Relaxed structures: ScIn2AlN4

In ScIn2AlN4, one Al atom in 4 was replaced by Zn or Sn. All runs used one cell of 32 atoms, in which the atoms and the lattice relaxed.

ScIn2AlN4 (P3m1), relaxed in PBEsol (Quantum ESPRESSO):
{"group": "P3m1", "cell": {"a": 3.422, "c": 10.886}, "sites": [["Al", "1c", "2/3", "1/3", 0.4921], ["In", "1b", "1/3", "2/3", 0.7374], ["In", "1c", "2/3", "1/3", 0.0051], ["N", "1b", "1/3", "2/3", 0.075], ["N", "1b", "1/3", "2/3", 0.5358], ["N", "1c", "2/3", "1/3", 0.3211], ["N", "1c", "2/3", "1/3", 0.8065], ["Sc", "1b", "1/3", "2/3", 0.267]]}

Zn substituting for Al in ScIn2AlN4 (P3m1), 1 in 4, spin-polarized, relaxed in r2SCAN (VASP):
{"group": "P3m1", "cell": {"a": 6.929, "c": 10.859}, "sites": [["Al", "3d", 0.005, 0.5025, 0.4928], ["In", "1a", 0, 0, 0.0068], ["In", "1c", "2/3", "1/3", 0.7361], ["In", "3d", 0.1667, 0.3333, 0.7362], ["In", "3d", 0.5002, 0.0005, 0.0059], ["N", "1a", 0, 0, 0.3102], ["N", "1a", 0, 0, 0.8054], ["N", "1c", "2/3", "1/3", 0.0746], ["N", "1c", "2/3", "1/3", 0.5344], ["N", "3d", 0.1671, 0.3341, 0.0738], ["N", "3d", 0.1768, 0.3537, 0.5355], ["N", "3d", 0.5002, 0.0003, 0.8058], ["N", "3d", 0.5003, 0.0005, 0.3215], ["Sc", "1c", "2/3", "1/3", 0.2713], ["Sc", "3d", 0.1677, 0.3353, 0.2703], ["Zn", "1a", 0, 0, 0.4957]]}

Zn substituting for Al in ScIn2AlN4 (P3m1), 1 in 4, spin-polarized, relaxed in PBEsol (Quantum ESPRESSO):
{"group": "P3m1", "cell": {"a": 6.885, "c": 10.811}, "sites": [["Al", "3d", 0.0042, 0.5021, 0.4932], ["In", "1a", 0, 0, 0.0077], ["In", "1c", "2/3", "1/3", 0.7364], ["In", "3d", 0.1665, 0.333, 0.7355], ["In", "3d", 0.5001, 0.0002, 0.0061], ["N", "1a", 0, 0, 0.3083], ["N", "1a", 0, 0, 0.8066], ["N", "1c", "2/3", "1/3", 0.0745], ["N", "1c", "2/3", "1/3", 0.5351], ["N", "3d", 0.1672, 0.3344, 0.0741], ["N", "3d", 0.176, 0.3519, 0.5361], ["N", "3d", 0.5001, 0.0001, 0.8063], ["N", "3d", 0.5005, 0.0011, 0.3204], ["Sc", "1c", "2/3", "1/3", 0.2708], ["Sc", "3d", 0.1671, 0.3342, 0.2706], ["Zn", "1a", 0, 0, 0.4937]]}

Sn substituting for Al in ScIn2AlN4 (P3m1), 1 in 4, relaxed in r2SCAN (VASP):
{"group": "P3m1", "cell": {"a": 6.948, "c": 11.017}, "sites": [["Al", "3d", 0.0045, 0.5022, 0.4902], ["In", "1a", 0, 0, 0.0042], ["In", "1c", "2/3", "1/3", 0.7357], ["In", "3d", 0.1685, 0.337, 0.7425], ["In", "3d", 0.5014, 0.0027, 0.0049], ["N", "1a", 0, 0, 0.3131], ["N", "1a", 0, 0, 0.8049], ["N", "1c", "2/3", "1/3", 0.0775], ["N", "1c", "2/3", "1/3", 0.5329], ["N", "3d", 0.0015, 0.5007, 0.3211], ["N", "3d", 0.1672, 0.3343, 0.0726], ["N", "3d", 0.1809, 0.3617, 0.5395], ["N", "3d", 0.5016, 0.0032, 0.8074], ["Sc", "1c", "2/3", "1/3", 0.2689], ["Sc", "3d", 0.1686, 0.3372, 0.2622], ["Sn", "1a", 0, 0, 0.5018]]}

Sn substituting for Al in ScIn2AlN4 (P3m1), 1 in 4, relaxed in PBEsol (Quantum ESPRESSO):
{"group": "P3m1", "cell": {"a": 6.91, "c": 10.952}, "sites": [["Al", "3d", 0.003, 0.5015, 0.4905], ["In", "1a", 0, 0, 0.0044], ["In", "1c", "2/3", "1/3", 0.736], ["In", "3d", 0.1685, 0.337, 0.7429], ["In", "3d", 0.5014, 0.0027, 0.0052], ["N", "1a", 0, 0, 0.3114], ["N", "1a", 0, 0, 0.8051], ["N", "1c", "2/3", "1/3", 0.0778], ["N", "1c", "2/3", "1/3", 0.5331], ["N", "3d", 0.0014, 0.5007, 0.3197], ["N", "3d", 0.1672, 0.3343, 0.0728], ["N", "3d", 0.18, 0.36, 0.5401], ["N", "3d", 0.5016, 0.0033, 0.8078], ["Sc", "1c", "2/3", "1/3", 0.2684], ["Sc", "3d", 0.1686, 0.3372, 0.2618], ["Sn", "1a", 0, 0, 0.5012]]}
